Relaxed structures: La2Pd4Ge3Si

In La2Pd4Ge3Si, one Pd atom in 16 (site 1 of 3) was replaced by Ag or In. All runs used one cell of 40 atoms, in which the atoms and the lattice relaxed.

La2Pd4Ge3Si (P-4m2), relaxed in r2SCAN:
{"group": "P-4m2", "cell": {"a": 4.361, "c": 10.089}, "sites": [["Ge", "1c", 0.5, 0.5, 0.5], ["Ge", "2g", 0, 0.5, 0.8692], ["La", "2g", 0, 0.5, 0.2553], ["Pd", "1a", 0, 0, 0], ["Pd", "1b", 0.5, 0.5, 0], ["Pd", "2g", 0, 0.5, 0.6181], ["Si", "1d", 0, 0, 0.5]]}

La2Pd4Ge3Si (P-4m2), relaxed in PBEsol:
{"group": "P-4m2", "cell": {"a": 4.317, "c": 10.021}, "sites": [["Ge", "1c", 0.5, 0.5, 0.5], ["Ge", "2g", 0, 0.5, 0.8682], ["La", "2g", 0, 0.5, 0.2555], ["Pd", "1a", 0, 0, 0], ["Pd", "1b", 0.5, 0.5, 0], ["Pd", "2g", 0, 0.5, 0.6191], ["Si", "1d", 0, 0, 0.5]]}

La2Pd4Ge3Si (P-4m2), relaxed in HSE06:
{"group": "P-4m2", "cell": {"a": 4.359, "c": 10.039}, "sites": [["Ge", "1c", 0.5, 0.5, 0.5], ["Ge", "2g", 0, 0.5, 0.8703], ["La", "2g", 0, 0.5, 0.2564], ["Pd", "1a", 0, 0, 0], ["Pd", "1b", 0.5, 0.5, 0], ["Pd", "2g", 0, 0.5, 0.6178], ["Si", "1d", 0, 0, 0.5]]}

La2Pd4Ge3Si (P-4m2), relaxed in HISS:
{"group": "P-4m2", "cell": {"a": 4.357, "c": 9.998}, "sites": [["Ge", "1c", 0.5, 0.5, 0.5], ["Ge", "2g", 0, 0.5, 0.8715], ["La", "2g", 0, 0.5, 0.2568], ["Pd", "1a", 0, 0, 0], ["Pd", "1b", 0.5, 0.5, 0], ["Pd", "2g", 0, 0.5, 0.6174], ["Si", "1d", 0, 0, 0.5]]}

Ag substituting for Pd (site 1 of 3) in La2Pd4Ge3Si (P-4m2), 1 in 16, relaxed in r2SCAN:
{"group": "I-4m2", "cell": {"a": 8.722, "c": 20.27}, "sites": [["Ag", "2a", 0, 0, 0], ["Ge", "8h", 0.249, 0.251, 0.25], ["Ge", "8i", 0, 0.251, 0.4348], ["Ge", "8i", 0, 0.2574, 0.9322], ["La", "8i", 0, 0.2498, 0.6275], ["La", "8i", 0, 0.2498, 0.1278], ["Pd", "2b", 0, 0, 0.5], ["Pd", "4f", 0, 0.5, 0.0005], ["Pd", "8g", 0.2489, 0.2489, 0.5], ["Pd", "8i", 0, 0.2499, 0.8077], ["Pd", "8i", 0, 0.2505, 0.3095], ["Si", "2c", 0, 0.5, 0.25], ["Si", "2d", 0, 0.5, 0.75], ["Si", "4e", 0, 0, 0.2507]]}

Ag substituting for Pd (site 1 of 3) in La2Pd4Ge3Si (P-4m2), 1 in 16, relaxed in PBEsol:
{"group": "I-4m2", "cell": {"a": 8.642, "c": 20.093}, "sites": [["Ag", "2a", 0, 0, 0], ["Ge", "8h", 0.2492, 0.2508, 0.25], ["Ge", "8i", 0, 0.2506, 0.4342], ["Ge", "8i", 0, 0.2569, 0.9322], ["La", "8i", 0, 0.2496, 0.6277], ["La", "8i", 0, 0.25, 0.128], ["Pd", "2b", 0, 0, 0.5], ["Pd", "4f", 0, 0.5, 0.0006], ["Pd", "8g", 0.2489, 0.2489, 0.5], ["Pd", "8i", 0, 0.2498, 0.8084], ["Pd", "8i", 0, 0.2504, 0.3098], ["Si", "2c", 0, 0.5, 0.25], ["Si", "2d", 0, 0.5, 0.75], ["Si", "4e", 0, 0, 0.2506]]}

Ag substituting for Pd (site 1 of 3) in La2Pd4Ge3Si (P-4m2), 1 in 16, relaxed in HSE06:
{"group": "I-4m2", "cell": {"a": 8.709, "c": 20.207}, "sites": [["Ag", "2a", 0, 0, 0], ["Ge", "8h", 0.2487, 0.2513, 0.25], ["Ge", "8i", 0, 0.2515, 0.4353], ["Ge", "8i", 0, 0.2588, 0.9321], ["La", "8i", 0, 0.2495, 0.1284], ["La", "8i", 0, 0.2502, 0.628], ["Pd", "2b", 0, 0, 0.5], ["Pd", "4f", 0, 0.5, 0.0006], ["Pd", "8g", 0.2489, 0.2489, 0.5], ["Pd", "8i", 0, 0.2498, 0.8071], ["Pd", "8i", 0, 0.2505, 0.3096], ["Si", "2c", 0, 0.5, 0.25], ["Si", "2d", 0, 0.5, 0.75], ["Si", "4e", 0, 0, 0.2509]]}

Ag substituting for Pd (site 1 of 3) in La2Pd4Ge3Si (P-4m2), 1 in 16, relaxed in HISS:
{"group": "I-4m2", "cell": {"a": 8.708, "c": 20.126}, "sites": [["Ag", "2a", 0, 0, 0], ["Ge", "8h", 0.2485, 0.2515, 0.25], ["Ge", "8i", 0, 0.2518, 0.4358], ["Ge", "8i", 0, 0.2588, 0.9325], ["La", "8i", 0, 0.2491, 0.1283], ["La", "8i", 0, 0.2504, 0.6281], ["Pd", "2b", 0, 0, 0.5], ["Pd", "4f", 0, 0.5, 0.0006], ["Pd", "8g", 0.2485, 0.2485, 0.5], ["Pd", "8i", 0, 0.2498, 0.8068], ["Pd", "8i", 0, 0.2506, 0.3094], ["Si", "2c", 0, 0.5, 0.25], ["Si", "2d", 0, 0.5, 0.75], ["Si", "4e", 0, 0, 0.2511]]}

In substituting for Pd (site 1 of 3) in La2Pd4Ge3Si (P-4m2), 1 in 16, relaxed in r2SCAN:
{"group": "I-4m2", "cell": {"a": 8.721, "c": 20.389}, "sites": [["Ge", "8h", 0.2487, 0.2513, 0.25], ["Ge", "8i", 0, 0.2517, 0.4345], ["Ge", "8i", 0, 0.2639, 0.9299], ["In", "2a", 0, 0, 0], ["La", "8i", 0, 0.2484, 0.6278], ["La", "8i", 0, 0.2506, 0.1293], ["Pd", "2b", 0, 0, 0.5], ["Pd", "4f", 0, 0.5, 0.002], ["Pd", "8g", 0.2474, 0.2474, 0.5], ["Pd", "8i", 0, 0.2494, 0.8068], ["Pd", "8i", 0, 0.2504, 0.3097], ["Si", "2c", 0, 0.5, 0.25], ["Si", "2d", 0, 0.5, 0.75], ["Si", "4e", 0, 0, 0.2514]]}

In substituting for Pd (site 1 of 3) in La2Pd4Ge3Si (P-4m2), 1 in 16, relaxed in PBEsol:
{"group": "I-4m2", "cell": {"a": 8.649, "c": 20.183}, "sites": [["Ge", "8h", 0.2487, 0.2513, 0.25], ["Ge", "8i", 0, 0.2511, 0.4341], ["Ge", "8i", 0, 0.2649, 0.9299], ["In", "2a", 0, 0, 0], ["La", "8i", 0, 0.2482, 0.6279], ["La", "8i", 0, 0.2505, 0.1294], ["Pd", "2b", 0, 0, 0.5], ["Pd", "4f", 0, 0.5, 0.0023], ["Pd", "8g", 0.2477, 0.2477, 0.5], ["Pd", "8i", 0, 0.2495, 0.8073], ["Pd", "8i", 0, 0.2505, 0.31], ["Si", "2c", 0, 0.5, 0.25], ["Si", "2d", 0, 0.5, 0.75], ["Si", "4e", 0, 0, 0.2514]]}

In substituting for Pd (site 1 of 3) in La2Pd4Ge3Si (P-4m2), 1 in 16, relaxed in HSE06:
{"group": "I-4m2", "cell": {"a": 8.7, "c": 20.352}, "sites": [["Ge", "8h", 0.2484, 0.2516, 0.25], ["Ge", "8i", 0, 0.2522, 0.4347], ["Ge", "8i", 0, 0.2645, 0.9297], ["In", "2a", 0, 0, 0], ["La", "8i", 0, 0.2488, 0.6281], ["La", "8i", 0, 0.25, 0.1296], ["Pd", "2b", 0, 0, 0.5], ["Pd", "4f", 0, 0.5, 0.0018], ["Pd", "8g", 0.2474, 0.2474, 0.5], ["Pd", "8i", 0, 0.2493, 0.8063], ["Pd", "8i", 0, 0.2507, 0.3096], ["Si", "2c", 0, 0.5, 0.25], ["Si", "2d", 0, 0.5, 0.75], ["Si", "4e", 0, 0, 0.2518]]}

In substituting for Pd (site 1 of 3) in La2Pd4Ge3Si (P-4m2), 1 in 16, relaxed in HISS:
{"group": "I-4m2", "cell": {"a": 8.681, "c": 20.325}, "sites": [["Ge", "8h", 0.2483, 0.2517, 0.25], ["Ge", "8i", 0, 0.2524, 0.435], ["Ge", "8i", 0, 0.2639, 0.9297], ["In", "2a", 0, 0, 0], ["La", "8i", 0, 0.2491, 0.6282], ["La", "8i", 0, 0.2499, 0.1296], ["Pd", "2b", 0, 0, 0.5], ["Pd", "4f", 0, 0.5, 0.0016], ["Pd", "8g", 0.2474, 0.2474, 0.5], ["Pd", "8i", 0, 0.2491, 0.8061], ["Pd", "8i", 0, 0.2507, 0.3095], ["Si", "2c", 0, 0.5, 0.25], ["Si", "2d", 0, 0.5, 0.75], ["Si", "4e", 0, 0, 0.2519]]}
